Relaxed structures: Ga3AlAsSb3

Biaxial strain was applied to Ga3AlAsSb3 in the (100) plane. Positive strain is tensile. Indices refer to the conventional cell of the ordered crystal (Pmm2). The atoms and the rest of the lattice relaxed, so that the only stress is the imposed one.

Ga3AlAsSb3 (Pmm2), -2.4% biaxial strain in the (100) plane, relaxed in r2SCAN (our DFT code):
{"group": "Pmm2", "cell": {"a": 4.323, "b": 8.327, "c": 5.862}, "sites": [["Al", "1c", 0.5, 0, 0.5321], ["As", "1a", 0, 0, 0.7473], ["Ga", "1d", 0.5, 0.5, 0.4929], ["Ga", "2g", 0, 0.2373, 0.9938], ["Sb", "1b", 0, 0.5, 0.7459], ["Sb", "2h", 0.5, 0.2419, 0.247]]}

Ga3AlAsSb3 (Pmm2), -2.4% biaxial strain in the (100) plane, relaxed in PBEsol (our DFT code):
{"group": "Pmm2", "cell": {"a": 4.319, "b": 8.304, "c": 5.838}, "sites": [["Al", "1c", 0.5, 0, 0.5328], ["As", "1a", 0, 0, 0.747], ["Ga", "1d", 0.5, 0.5, 0.4931], ["Ga", "2g", 0, 0.2373, 0.994], ["Sb", "1b", 0, 0.5, 0.7457], ["Sb", "2h", 0.5, 0.2418, 0.2466]]}

Ga3AlAsSb3 (Pmm2), -2.4% biaxial strain in the (100) plane, relaxed in HSE06 (VASP):
{"group": "Pmm2", "cell": {"a": 4.318, "b": 8.329, "c": 5.881}, "sites": [["Al", "1c", 0.5, 0, 0.5314], ["As", "1a", 0, 0, 0.7469], ["Ga", "1d", 0.5, 0.5, 0.4931], ["Ga", "2g", 0, 0.237, 0.9938], ["Sb", "1b", 0, 0.5, 0.7466], ["Sb", "2h", 0.5, 0.2416, 0.2473]]}

Ga3AlAsSb3 (Pmm2), -1.2% biaxial strain in the (100) plane, relaxed in r2SCAN (our DFT code):
{"group": "Pmm2", "cell": {"a": 4.29, "b": 8.43, "c": 5.934}, "sites": [["Al", "1c", 0.5, 0, 0.53], ["As", "1a", 0, 0, 0.7493], ["Ga", "1d", 0.5, 0.5, 0.4914], ["Ga", "2g", 0, 0.2374, 0.9924], ["Sb", "1b", 0, 0.5, 0.7472], ["Sb", "2h", 0.5, 0.2422, 0.2486]]}

Ga3AlAsSb3 (Pmm2), -1.2% biaxial strain in the (100) plane, relaxed in PBEsol (our DFT code):
{"group": "Pmm2", "cell": {"a": 4.284, "b": 8.406, "c": 5.91}, "sites": [["Al", "1c", 0.5, 0, 0.5304], ["As", "1a", 0, 0, 0.7493], ["Ga", "1d", 0.5, 0.5, 0.4915], ["Ga", "2g", 0, 0.2375, 0.9925], ["Sb", "1b", 0, 0.5, 0.7472], ["Sb", "2h", 0.5, 0.2422, 0.2483]]}

Ga3AlAsSb3 (Pmm2), -1.2% biaxial strain in the (100) plane, relaxed in HSE06 (VASP):
{"group": "Pmm2", "cell": {"a": 4.286, "b": 8.431, "c": 5.953}, "sites": [["Al", "1c", 0.5, 0, 0.5293], ["As", "1a", 0, 0, 0.7488], ["Ga", "1d", 0.5, 0.5, 0.4916], ["Ga", "2g", 0, 0.2372, 0.9924], ["Sb", "1b", 0, 0.5, 0.7478], ["Sb", "2h", 0.5, 0.2419, 0.2488]]}

Ga3AlAsSb3 (Pmm2), +1.2% biaxial strain in the (100) plane, relaxed in r2SCAN (our DFT code):
{"group": "Pmm2", "cell": {"a": 4.236, "b": 8.635, "c": 6.078}, "sites": [["Al", "1c", 0.5, 0, 0.5266], ["As", "1a", 0, 0, 0.7524], ["Ga", "1d", 0.5, 0.5, 0.489], ["Ga", "2g", 0, 0.2377, 0.9903], ["Sb", "1b", 0, 0.5, 0.7492], ["Sb", "2h", 0.5, 0.2427, 0.2512]]}

Ga3AlAsSb3 (Pmm2), +1.2% biaxial strain in the (100) plane, relaxed in PBEsol (our DFT code):
{"group": "Pmm2", "cell": {"a": 4.22, "b": 8.61, "c": 6.053}, "sites": [["Al", "1c", 0.5, 0, 0.5264], ["As", "1a", 0, 0, 0.7529], ["Ga", "1d", 0.5, 0.5, 0.4885], ["Ga", "2g", 0, 0.2378, 0.9898], ["Sb", "1b", 0, 0.5, 0.7498], ["Sb", "2h", 0.5, 0.2428, 0.2514]]}

Ga3AlAsSb3 (Pmm2), +1.2% biaxial strain in the (100) plane, relaxed in HSE06 (VASP):
{"group": "Pmm2", "cell": {"a": 4.238, "b": 8.636, "c": 6.098}, "sites": [["Al", "1c", 0.5, 0, 0.526], ["As", "1a", 0, 0, 0.7518], ["Ga", "1d", 0.5, 0.5, 0.4894], ["Ga", "2g", 0, 0.2375, 0.9904], ["Sb", "1b", 0, 0.5, 0.7496], ["Sb", "2h", 0.5, 0.2425, 0.2513]]}

Ga3AlAsSb3 (Pmm2), +2.4% biaxial strain in the (100) plane, relaxed in r2SCAN (our DFT code):
{"group": "Pmm2", "cell": {"a": 4.214, "b": 8.737, "c": 6.151}, "sites": [["Al", "1c", 0.5, 0, 0.5253], ["As", "1a", 0, 0, 0.7535], ["Ga", "1d", 0.5, 0.5, 0.4881], ["Ga", "2g", 0, 0.2377, 0.9895], ["Sb", "1b", 0, 0.5, 0.7499], ["Sb", "2h", 0.5, 0.2429, 0.2522]]}

Ga3AlAsSb3 (Pmm2), +2.4% biaxial strain in the (100) plane, relaxed in PBEsol (our DFT code):
{"group": "Pmm2", "cell": {"a": 4.19, "b": 8.712, "c": 6.125}, "sites": [["Al", "1c", 0.5, 0, 0.5254], ["As", "1a", 0, 0, 0.7544], ["Ga", "1d", 0.5, 0.5, 0.4866], ["Ga", "2g", 0, 0.2378, 0.9882], ["Sb", "1b", 0, 0.5, 0.7512], ["Sb", "2h", 0.5, 0.243, 0.253]]}

Ga3AlAsSb3 (Pmm2), +2.4% biaxial strain in the (100) plane, relaxed in LDA (VASP):
{"group": "Pmm2", "cell": {"a": 4.158, "b": 8.645, "c": 6.08}, "sites": [["Al", "1c", 0.5, 0, 0.5259], ["As", "1a", 0, 0, 0.7557], ["Ga", "1d", 0.5, 0.5, 0.4864], ["Ga", "2g", 0, 0.2383, 0.9882], ["Sb", "1b", 0, 0.5, 0.7507], ["Sb", "2h", 0.5, 0.2435, 0.2525]]}

Ga3AlAsSb3 (Pmm2), +2.4% biaxial strain in the (100) plane, relaxed in HSE06 (VASP):
{"group": "Pmm2", "cell": {"a": 4.214, "b": 8.738, "c": 6.17}, "sites": [["Al", "1c", 0.5, 0, 0.5247], ["As", "1a", 0, 0, 0.7529], ["Ga", "1d", 0.5, 0.5, 0.4885], ["Ga", "2g", 0, 0.2376, 0.9896], ["Sb", "1b", 0, 0.5, 0.7502], ["Sb", "2h", 0.5, 0.2427, 0.2523]]}

Ga3AlAsSb3 (Pmm2), +2.4% biaxial strain in the (100) plane, other dimensions held, relaxed in r2SCAN (our DFT code):
{"group": "Pmm2", "cell": {"a": 4.262, "b": 8.737, "c": 6.151}, "sites": [["Al", "1c", 0.5, 0, 0.5257], ["As", "1a", 0, 0, 0.7527], ["Ga", "1d", 0.5, 0.5, 0.489], ["Ga", "2g", 0, 0.2376, 0.9903], ["Sb", "1b", 0, 0.5, 0.7492], ["Sb", "2h", 0.5, 0.2429, 0.2514]]}

Ga3AlAsSb3 (Pmm2), +2.4% biaxial strain in the (100) plane, other dimensions held, relaxed in PBEsol (our DFT code):
{"group": "Pmm2", "cell": {"a": 4.252, "b": 8.712, "c": 6.125}, "sites": [["Al", "1c", 0.5, 0, 0.526], ["As", "1a", 0, 0, 0.7533], ["Ga", "1d", 0.5, 0.5, 0.4878], ["Ga", "2g", 0, 0.2377, 0.9893], ["Sb", "1b", 0, 0.5, 0.7502], ["Sb", "2h", 0.5, 0.243, 0.252]]}

Ga3AlAsSb3 (Pmm2), +2.4% biaxial strain in the (100) plane, other dimensions held, relaxed in HSE06 (VASP):
{"group": "Pmm2", "cell": {"a": 4.263, "b": 8.738, "c": 6.17}, "sites": [["Al", "1c", 0.5, 0, 0.5251], ["As", "1a", 0, 0, 0.7521], ["Ga", "1d", 0.5, 0.5, 0.4895], ["Ga", "2g", 0, 0.2375, 0.9903], ["Sb", "1b", 0, 0.5, 0.7495], ["Sb", "2h", 0.5, 0.2427, 0.2516]]}
